Relaxed structures: Au3Ag2

Films of Au3Ag2 with (001) faces were cut to different thicknesses. Each has the bulk's composition, and bare surfaces. Indices refer to the conventional cell of the ordered crystal (Immm). On the cubic axes of the simpler crystal in which Ag and Au aren't told apart, (001) is of the type {110}. The in-plane lattice was held at the bulk's, and all atoms relaxed.

Au3Ag2 (Immm), relaxed in PBEsol (VASP):
{"group": "Immm", "cell": {"a": 2.854, "b": 4.091, "c": 14.405}, "sites": [["Ag", "4i", 0, 0, 0.2003], ["Au", "2a", 0, 0, 0], ["Au", "4i", 0, 0, 0.3985]]}

The (001) surface of Au3Ag2 (Immm), 7.2 Å film, relaxed in PBEsol (VASP):
5
Lattice="4.091 0 0 0 2.8542 0 0 0 18.7435" pbc="T T F"
Ag 2.045 1.427 6.568
Au 0 0 7.862
Au 2.045 1.427 9.372
Au 0 0 10.881
Ag 2.045 1.427 12.175

The (001) surface of Au3Ag2 (Immm), 14.3 Å film, relaxed in PBEsol (VASP):
10
Lattice="4.091 0 0 0 2.8542 0 0 0 25.9148" pbc="T T F"
Ag 2.045 1.427 6.567
Au 0 0 7.83
Au 2.045 1.427 9.374
Au 0 0 10.815
Ag 2.045 1.427 12.244
Ag 0 0 13.67
Au 2.045 1.427 15.1
Au 0 0 16.541
Au 2.045 1.427 18.084
Ag 0 0 19.347

The (001) surface of Au3Ag2 (Immm), 21.5 Å film, relaxed in PBEsol (VASP):
15
Lattice="4.091 0 0 0 2.8542 0 0 0 33.0861" pbc="T T F"
Ag 2.045 1.427 6.556
Au 0 0 7.827
Au 2.045 1.427 9.362
Au 0 0 10.798
Ag 2.045 1.427 12.228
Ag 0 0 13.658
Au 2.045 1.427 15.08
Au 0 0 16.543
Au 2.045 1.427 18.006
Ag 0 0 19.428
Ag 2.045 1.427 20.858
Au 0 0 22.288
Au 2.045 1.427 23.724
Au 0 0 25.259
Ag 2.045 1.427 26.53
